Ag2In3Bi (Fmm2)

The starting structure is that of AgIn2 (I4/mcm), with 1/4 of the In replaced by Bi in one ordered arrangement.

Our DFT code relaxed the cell in r2SCAN, with our DFT code's soft PAW datasets, plane waves to 500 eV, Gaussian smearing of 0.1 eV. A copy was also relaxed with PBEsol (our DFT code) and the machine-learned potential SevenNet-l3i5.

Computing times, on virtual CPUs of a shared Intel Xeon server
Method | k-points | One run
r2SCAN (our DFT code) | 8×8×8 | 2.3 min on 2 CPUs
r2SCAN (VASP) | 8×8×8 | not given
PBEsol (our DFT code) | 8×8×8 | 2.4 min on 1 CPU
r2SCAN+SOC (our DFT code) | 8×8×8 | 4.6 min on 2 CPUs
HSE06 (our DFT code) | 8×8×8 | 3.3 min on 8 CPUs
SevenNet-l3i5 | n/a | under 1 s on 1 CPU
One run is the wall time to compute the 6-atom cell from scratch, at fixed geometry with those k-points, plus any analysis of its bands, orbitals and charges, which differs between methods.

The density of states is a broadened average over interpolated bands, and can be 20% or more from the value at the Fermi level itself.

The crystal is orthorhombic (Fmm2). Its primitive cell in POSCAR format:
Ag2In3Bi
1.0
0 4.9804 4.9566
2.8852 0 4.9566
2.8852 4.9804 0
Ag In Bi
2 3 1
Direct
0.7425 0.7425 0.7575
0.2425 0.2425 0.2575
0.6523 0.3406 0.6594
0.1698 0.1698 0.8302
0.3406 0.6523 0.3477
0.8524 0.8524 0.1476

At 0 K, PBEsol finds no imaginary vibration at the zone centre.

Formation energy (eV/atom): r2SCAN gives 0.015, PBEsol gives −0.021, SevenNet-l3i5 gives −0.032
Volume per atom (Å³): r2SCAN gives 23.74, PBEsol gives 22.95, SevenNet-l3i5 gives 24.82
Bulk modulus (GPa): PBEsol gives 64, SevenNet-l3i5 gives 46
Density of states at E_F (states/eV per atom): r2SCAN gives 0.41, PBEsol gives 0.43
Highest phonon at Γ (cm⁻¹): PBEsol gives 165, SevenNet-l3i5 gives 116

It has no band gap in r2SCAN. It has none in HSE06 either.